Trigonal Hg6S3Se2Te from first principles

This crystal was modelled from Zn6S3Se2Te (R3m; itself made from ZnS by substitution) by replacing Zn by Hg.

How was it computed?
r2SCAN: meta-GGA DFT (our DFT code), gave the structure
PBEsol: plane-wave DFT (our DFT code), relaxed for itself
PET-OMat-S: machine-learned potential, relaxed for itself

Computing times, on virtual CPUs of a shared AMD EPYC server
Method | k-points | One run
r2SCAN (our DFT code) | 7×7×7 | 3.1 min on 2 CPUs
PBEsol (our DFT code) | 7×7×7 | 2.2 min on 2 CPUs
SCAN+rVV10 (VASP) | 7×7×7 | not given
HSE06 (VASP) | 4×4×4 | not given
PBE0-1/3 (our DFT code) | 4×4×4 | 2 min on 6 CPUs
PET-OMat-S | n/a | under 1 s on 1 CPU
One run is the wall time to compute the 12-atom cell from scratch, at fixed geometry with those k-points, plus any analysis of its bands, orbitals and charges, which differs between methods.

The formation energy's elemental references include the S8 molecule. A review of the runs doubts the band gap from PBE0-1/3 (our DFT code), as the k-mesh, or the interpolation on it, may be too coarse.

Where are the atoms?
The crystal is trigonal (R3m). Its primitive cell in extended XYZ format, in Å:
12
Lattice="-4.3241 0 0 2.162 -3.7448 0 2.162 1.2483 21.2707" pbc="T T T"
S 0 -2.497 18.609
S 0 -2.497 8.062
S 0 -2.497 0.682
Hg -2.162 -1.248 7.29
Hg 0 -2.497 10.633
Hg 2.162 -1.248 17.848
Hg 0 -2.497 3.216
Hg 0 -2.497 21.184
Hg 0 0 14.236
Se 2.162 -1.248 15.169
Se 0 0 11.566
Te -2.162 -1.248 4.442

What does the calculation predict?
Property | Method and value
Formation energy (eV/atom) | r2SCAN gives −0.209, PBEsol gives −0.172, PET-OMat-S gives −0.134
Volume per atom (Å³) | r2SCAN gives 28.70, PBEsol gives 27.95, PET-OMat-S gives 29.85
Bulk modulus (GPa) | PBEsol gives 52, PET-OMat-S gives 42
Shear modulus (GPa) | PBEsol gives 14, PET-OMat-S gives 15
Debye temperature from elasticity (K) | PBEsol gives 148, PET-OMat-S gives 152

It has no band gap in r2SCAN. PBE0-1/3 typically makes a semiconductor's gap 1.1 eV too wide. The hybrid PBE0-1/3 in our DFT code disagrees on the band gap, giving 0.31 eV.

What is known of its stability?
At 0 K, r2SCAN finds a vibration that is very soft or unstable, though PBEsol finds no imaginary vibration at the zone centre.